Relaxed structures: Sn2GeSiO8

In Sn2GeSiO8, one Ge atom in 4 was replaced by Al, In or Sb. All runs used one cell of 48 atoms, in which the atoms and the lattice relaxed.

Sn2GeSiO8 (P2), relaxed in PBEsol:
{"group": "P2", "cell": {"a": 4.518, "b": 5.458, "c": 4.921, "beta": 93.16}, "sites": [["Ge", "1d", 0.5, 0.3505, 0.5], ["O", "2e", 0.2411, 0.1185, 0.3509], ["O", "2e", 0.2544, 0.8719, 0.8528], ["O", "2e", 0.2838, 0.4092, 0.818], ["O", "2e", 0.2871, 0.6033, 0.2984], ["Si", "1c", 0.5, 0.6515, 0], ["Sn", "1a", 0, 0.1754, 0], ["Sn", "1b", 0, 0.817, 0.5]]}

Al substituting for Ge in Sn2GeSiO8 (P2), 1 in 4, spin-polarized, relaxed in PBEsol:
{"group": "C2", "cell": {"a": 13.019, "b": 10.931, "c": 9.013, "beta": 130.94}, "sites": [["Al", "2b", 0, 0.4264, 0.5], ["Ge", "2a", 0, 0.4264, 0], ["Ge", "2a", 0, 0.9255, 0], ["Ge", "2b", 0, 0.9253, 0.5], ["O", "4c", 0.0729, 0.3093, 0.4414], ["O", "4c", 0.0735, 0.8089, 0.944], ["O", "4c", 0.0752, 0.31, 0.9462], ["O", "4c", 0.0757, 0.8098, 0.4467], ["O", "4c", 0.0999, 0.0518, 0.9932], ["O", "4c", 0.1003, 0.5522, 0.9934], ["O", "4c", 0.1006, 0.0517, 0.4943], ["O", "4c", 0.1011, 0.5519, 0.4953], ["O", "4c", 0.1591, 0.9542, 0.2675], ["O", "4c", 0.1593, 0.4547, 0.2671], ["O", "4c", 0.1594, 0.9544, 0.7674], ["O", "4c", 0.1602, 0.4547, 0.7675], ["O", "4c", 0.1764, 0.1855, 0.2968], ["O", "4c", 0.1769, 0.1855, 0.7998], ["O", "4c", 0.177, 0.6858, 0.8008], ["O", "4c", 0.1771, 0.6855, 0.2997], ["Si", "4c", 0.2479, 0.5735, 0.748], ["Si", "4c", 0.2499, 0.5752, 0.2498], ["Sn", "4c", 0.0007, 0.1594, 0.2506], ["Sn", "4c", 0.0014, 0.658, 0.2535], ["Sn", "4c", 0.2486, 0.3372, 0.4995], ["Sn", "4c", 0.2498, 0.8392, 0.0024]]}

In substituting for Ge in Sn2GeSiO8 (P2), 1 in 4, spin-polarized, relaxed in PBEsol:
{"group": "C2", "cell": {"a": 13.154, "b": 11.017, "c": 9.072, "beta": 130.98}, "sites": [["Ge", "2a", 0, 0.427, 0], ["Ge", "2a", 0, 0.9232, 0], ["Ge", "2b", 0, 0.9283, 0.5], ["In", "2b", 0, 0.4173, 0.5], ["O", "4c", 0.0725, 0.8105, 0.445], ["O", "4c", 0.0732, 0.8092, 0.9424], ["O", "4c", 0.0761, 0.3117, 0.947], ["O", "4c", 0.0855, 0.2966, 0.4411], ["O", "4c", 0.0961, 0.0524, 0.9912], ["O", "4c", 0.0997, 0.5535, 0.9941], ["O", "4c", 0.1007, 0.051, 0.4928], ["O", "4c", 0.1109, 0.559, 0.5014], ["O", "4c", 0.1589, 0.9525, 0.2658], ["O", "4c", 0.1591, 0.9556, 0.7659], ["O", "4c", 0.1601, 0.4551, 0.2666], ["O", "4c", 0.1736, 0.4603, 0.7908], ["O", "4c", 0.1746, 0.1861, 0.7977], ["O", "4c", 0.1751, 0.1854, 0.2888], ["O", "4c", 0.1758, 0.685, 0.2988], ["O", "4c", 0.176, 0.6861, 0.8015], ["Si", "4c", 0.2485, 0.0749, 0.2456], ["Si", "4c", 0.2497, 0.0767, 0.7496], ["Sn", "4c", 0.0016, 0.6586, 0.2521], ["Sn", "4c", 0.0018, 0.1581, 0.2474], ["Sn", "4c", 0.2459, 0.8373, 0.5018], ["Sn", "4c", 0.2472, 0.8365, 0.9951]]}

Sb substituting for Ge in Sn2GeSiO8 (P2), 1 in 4, relaxed in PBEsol:
{"group": "C2", "cell": {"a": 13.125, "b": 11.017, "c": 9.111, "beta": 130.85}, "sites": [["Ge", "2a", 0, 0.4258, 0], ["Ge", "2a", 0, 0.9244, 0], ["Ge", "2b", 0, 0.9271, 0.5], ["O", "4c", 0.0712, 0.8093, 0.4425], ["O", "4c", 0.0733, 0.3106, 0.9422], ["O", "4c", 0.0754, 0.8102, 0.9459], ["O", "4c", 0.0799, 0.304, 0.4443], ["O", "4c", 0.0996, 0.0516, 0.9948], ["O", "4c", 0.1009, 0.0515, 0.4943], ["O", "4c", 0.1012, 0.5521, 0.996], ["O", "4c", 0.1048, 0.5556, 0.4963], ["O", "4c", 0.1589, 0.9544, 0.267], ["O", "4c", 0.1591, 0.9551, 0.7661], ["O", "4c", 0.1594, 0.4548, 0.267], ["O", "4c", 0.1656, 0.4554, 0.7768], ["O", "4c", 0.175, 0.186, 0.7977], ["O", "4c", 0.1758, 0.1861, 0.2964], ["O", "4c", 0.1765, 0.6839, 0.7996], ["O", "4c", 0.1773, 0.6857, 0.3002], ["Sb", "2b", 0, 0.424, 0.5], ["Si", "4c", 0.2451, 0.0774, 0.2449], ["Si", "4c", 0.2495, 0.0761, 0.7494], ["Sn", "4c", 0.0002, 0.1562, 0.2477], ["Sn", "4c", 0.0003, 0.6607, 0.755], ["Sn", "4c", 0.2457, 0.8375, 0.5013], ["Sn", "4c", 0.2486, 0.8349, 0.9935]]}
